Crystal record: InGa6YN8 (P-42m)

InGa6YN8 was modelled from InGa6AlN8 (P-42m; itself made from Ga3AlN4 by substitution) by replacing Al by Y.

We optimised the atoms and lattice with plane-wave PBE in VASP, keeping the symmetry. We then ran the hybrid HSE06@PBE (GPAW) and rSCAN (GPAW) on the result. For comparison we relaxed it with the machine-learned potential PET-MAD-S 1.6.

Computing times, on virtual CPUs of a shared server
Method | k-points | One run
PBE (VASP) | 5×5×3 | not given
rSCAN (GPAW) | 5×5×3 | 4.1 min on 4 CPUs
HSE06@PBE (GPAW) | 3×3×2 | 2 min on 4 CPUs
PET-MAD-S 1.6 | n/a | under 1 s on 1 CPU
One run is the wall time to compute the 16-atom cell from scratch, at fixed geometry with those k-points, plus any analysis of its bands, orbitals and charges, which differs between methods.

{"space_group": "P-42m (No. 111)", "abc_angstrom": [4.707, 4.707, 9.419], "angles": [90, 90, 90], "sites": [["N", "4n", 0.2632, 0.7368, 0.1301], ["N", "4n", 0.2686, 0.2686, 0.3641], ["Y", "1c", 0, 0, 0.5], ["Ga", "1d", 0.5, 0.5, 0], ["Ga", "4m", 0, 0.5, 0.2468], ["Ga", "1b", 0.5, 0.5, 0.5], ["In", "1a", 0, 0, 0]]}

Y has 4 N at 2.20 Å; In has 4 N at 2.14 Å; Ga has 4 N at 2.00 Å.

Property | Method and value
Band gap (eV) | PBE gives 1.14, HSE06@PBE gives 2.20, rSCAN gives 1.56
Formation energy (eV/atom) | PBE gives −0.430, PET-MAD-S 1.6 gives −0.637
Volume per atom (Å³) | PBE gives 13.04, PET-MAD-S 1.6 gives 12.63
Bulk modulus (GPa) | PET-MAD-S 1.6 gives 167
Harmonic-mean electron mass (m_e) | PBE gives 0.144
Harmonic-mean hole mass (m_e) | PBE gives 1.37

In PBE the gap is indirect; the valence edge is mainly N p; the conduction edge is mainly N s and Ga s. The tight-binding model GFN1-xTB disagrees on the bulk modulus, giving 95 GPa.

At 0 K, PET-MAD-S 1.6 finds no imaginary vibration in a supercell of 64 atoms.